Relaxed structures: Au2Sn2Sb

In Au2Sn2Sb, one Sn atom in 12 (next to 3 Au and 1 Sb) was replaced by Si, Cd or Pb. All runs used one cell of 30 atoms, in which the atoms and the lattice relaxed.

Au2Sn2Sb (Cmc21), relaxed in r2SCAN:
{"group": "Cmc2_1", "cell": {"a": 4.339, "b": 12.825, "c": 9.601}, "sites": [["Au", "4a", 0, 0.0353, 0.9875], ["Au", "4a", 0, 0.2697, 0.1303], ["Sb", "4a", 0, 0.3637, 0.6252], ["Sn", "4a", 0, 0.1115, 0.7158], ["Sn", "4a", 0, 0.4144, 0.9196]]}

Au2Sn2Sb (Cmc21), relaxed in PBEsol:
{"group": "Cmc2_1", "cell": {"a": 4.324, "b": 12.551, "c": 9.62}, "sites": [["Au", "4a", 0, 0.0383, 0.9867], ["Au", "4a", 0, 0.2673, 0.1292], ["Sb", "4a", 0, 0.367, 0.627], ["Sn", "4a", 0, 0.1102, 0.7151], ["Sn", "4a", 0, 0.4142, 0.9204]]}

Si substituting for Sn (next to 3 Au and 1 Sb) in Au2Sn2Sb (Cmc21), 1 in 12, relaxed in r2SCAN:
30
Lattice="6.4827 6.4222 -0.0258 -6.4827 6.4222 -0.0258 0 -0.0305 9.481" pbc="T T T"
Au 2.161 9.896 0.859
Sb -0.041 8.15 1.075
Sb 4.363 8.15 1.075
Au 0.017 3.478 1.187
Au -2.178 9.9 1.161
Sb -4.322 8.2 1.262
Sn -2.193 4.907 2.033
Sn 2.161 5.043 1.973
Sn 0.032 11.329 2.007
Sn -0.074 7.569 3.933
Sn 4.396 7.569 3.933
Sn -4.322 7.362 4.02
Au 2.161 6.091 4.525
Au -0.009 12.295 4.635
Au -2.152 5.873 4.661
Sb 0.085 4.656 5.835
Sb 4.237 4.656 5.835
Au 2.161 2.852 5.986
Au -2.153 3.022 5.991
Au -0.008 9.444 5.965
Sb -4.322 4.698 6.309
Sn 2.161 7.903 6.728
Sn -0.04 1.404 6.812
Sn -2.121 7.826 6.787
Sn -0.03 5.305 8.648
Sn 4.352 5.305 8.648
Si -4.322 5.401 8.877
Au -2.296 6.735 9.342
Au 2.161 6.854 9.273
Au 0.135 0.313 9.368

Si substituting for Sn (next to 3 Au and 1 Sb) in Au2Sn2Sb (Cmc21), 1 in 12, relaxed in PBEsol:
30
Lattice="6.4451 6.2862 -0.0684 -6.4451 6.2862 -0.0684 0 -0.0926 9.5038" pbc="T T T"
Au 2.148 9.66 0.769
Sb -0.024 7.926 1.047
Sb 4.321 7.926 1.047
Au 0.015 3.354 1.129
Au -2.163 9.64 1.061
Sb -4.297 7.964 1.243
Sn 2.148 4.942 1.911
Sn 0.023 11.099 1.93
Sn -2.171 4.812 1.999
Sn -0.107 7.402 3.902
Sn 4.404 7.402 3.902
Sn -4.297 7.176 4.003
Au 2.148 5.954 4.458
Au -2.145 5.676 4.641
Au -0.004 11.962 4.572
Sb 0.115 4.554 5.784
Sb 4.182 4.554 5.784
Au -0.009 9.249 5.931
Au 2.148 2.751 6.032
Au -2.14 2.963 6
Sb -4.297 4.633 6.298
Sn 2.148 7.696 6.701
Sn -2.084 7.611 6.786
Sn -0.064 1.325 6.855
Sn -0.034 5.087 8.604
Sn 4.33 5.087 8.604
Si -4.297 5.244 8.884
Au 2.148 6.652 9.225
Au -2.259 6.557 9.33
Au 0.111 0.271 9.398

Cd substituting for Sn (next to 3 Au and 1 Sb) in Au2Sn2Sb (Cmc21), 1 in 12, relaxed in r2SCAN:
30
Lattice="6.594 6.5336 0.0355 -6.594 6.5336 0.0355 0 0.0524 9.3171" pbc="T T T"
Sb -4.396 8.399 1.136
Au -0.013 3.56 1.214
Au -2.185 10.093 1.25
Sb 0.045 8.464 1.25
Sb 4.351 8.464 1.25
Au 2.198 10.16 1.379
Sn -2.207 5.146 1.952
Sn 2.198 5.067 1.978
Sn 0.009 11.679 1.988
Sn -4.396 7.521 3.926
Sn -0.005 7.518 4.006
Sn 4.4 7.518 4.006
Au -2.218 5.986 4.59
Au 2.198 5.984 4.591
Au 0.02 12.52 4.626
Au 2.198 2.993 5.784
Au -2.196 2.984 5.856
Sb -0.012 4.664 5.885
Sb 4.408 4.664 5.885
Au -0.002 9.518 5.891
Sb -4.396 4.685 5.999
Sn 0.033 1.448 6.593
Sn -2.231 7.982 6.629
Sn 2.198 8.009 6.644
Cd -4.396 5.636 8.647
Sn -0.01 5.601 8.648
Sn 4.406 5.601 8.648
Au -0.052 0.659 9.229
Au 2.198 7.118 9.257
Au -2.146 7.193 9.265

Cd substituting for Sn (next to 3 Au and 1 Sb) in Au2Sn2Sb (Cmc21), 1 in 12, relaxed in PBEsol:
30
Lattice="6.5556 6.3814 0.0473 -6.5556 6.3814 0.0473 0 0.0676 9.3734" pbc="T T T"
Au -0.014 3.465 1.224
Sb -4.37 8.184 1.178
Sb 0.045 8.234 1.275
Sb 4.325 8.234 1.275
Au -2.172 9.846 1.271
Au 2.185 9.921 1.363
Sn 2.185 4.981 2.01
Sn -2.191 5.056 1.981
Sn 0.006 11.438 2.028
Sn -4.37 7.347 3.962
Sn -0.014 7.342 4.035
Sn 4.385 7.342 4.035
Au -2.214 5.8 4.636
Au 2.185 5.81 4.631
Au 0.029 12.181 4.683
Au 2.185 2.946 5.801
Au -2.188 2.94 5.868
Sb -0.01 4.59 5.946
Sb 4.38 4.59 5.946
Au 0.003 9.321 5.915
Sb -4.37 4.616 6.082
Sn 0.032 1.392 6.639
Sn -2.217 7.773 6.686
Sn 2.185 7.794 6.693
Sn -0.011 5.49 8.708
Sn 4.382 5.49 8.708
Cd -4.37 5.568 8.714
Au -0.059 0.714 9.289
Au 2.185 7.007 9.322
Au -2.127 7.096 9.336

Pb substituting for Sn (next to 3 Au and 1 Sb) in Au2Sn2Sb (Cmc21), 1 in 12, relaxed in r2SCAN:
30
Lattice="6.5146 6.4072 -0.0109 -6.5146 6.4072 -0.0109 0 -0.0175 9.6334" pbc="T T T"
Sb -4.343 8.124 1.134
Sb 0.01 8.18 1.23
Sb 4.333 8.18 1.23
Au -2.174 9.862 1.24
Au 0.003 3.455 1.25
Au 2.172 9.872 1.461
Sn -0.022 11.433 2.047
Sn -2.15 5.026 2.058
Sn 2.172 4.964 2.079
Sn -4.343 7.545 3.992
Sn 0.039 7.481 4.039
Sn 4.304 7.481 4.039
Au -0.012 12.395 4.643
Au 2.172 5.894 4.716
Au -2.16 5.988 4.654
Sb -4.343 4.625 5.798
Sb -0.029 4.644 6.037
Sb 4.373 4.644 6.037
Au -2.176 2.912 6.081
Au 2.172 2.965 6.07
Au 0.005 9.319 6.07
Sn 0.021 1.411 6.893
Sn -2.193 7.818 6.882
Sn 2.172 7.8 6.903
Pb -4.343 5.137 8.758
Sn 0.008 5.303 8.865
Sn 4.335 5.303 8.865
Au -0.024 0.458 9.502
Au -2.148 6.865 9.491
Au 2.172 6.856 9.533

Pb substituting for Sn (next to 3 Au and 1 Sb) in Au2Sn2Sb (Cmc21), 1 in 12, relaxed in PBEsol:
30
Lattice="6.4844 6.2569 -0.0101 -6.4844 6.2569 -0.0101 0 -0.0159 9.6589" pbc="T T T"
Sb -4.323 7.878 1.152
Sb 0.004 7.92 1.229
Sb 4.319 7.92 1.229
Au -2.167 9.592 1.241
Au 0.005 3.335 1.252
Au 2.161 9.591 1.457
Sn -2.138 4.907 2.069
Sn 2.161 4.858 2.091
Sn -0.023 11.164 2.059
Sn 0.042 7.347 4.049
Sn 4.281 7.347 4.049
Sn -4.323 7.394 4.004
Au -0.015 12.092 4.649
Au 2.161 5.748 4.718
Au -2.147 5.835 4.659
Sb -4.323 4.578 5.856
Au -2.165 2.89 6.102
Au 2.161 2.937 6.079
Sb -0.029 4.599 6.053
Sb 4.351 4.599 6.053
Au 0.004 9.147 6.092
Sn 0.024 1.371 6.914
Sn -2.185 7.628 6.904
Sn 2.161 7.617 6.928
Pb -4.323 4.98 8.8
Sn 0.009 5.149 8.882
Sn 4.314 5.149 8.882
Au -0.019 0.458 9.516
Au -2.143 6.715 9.506
Au 2.161 6.711 9.548
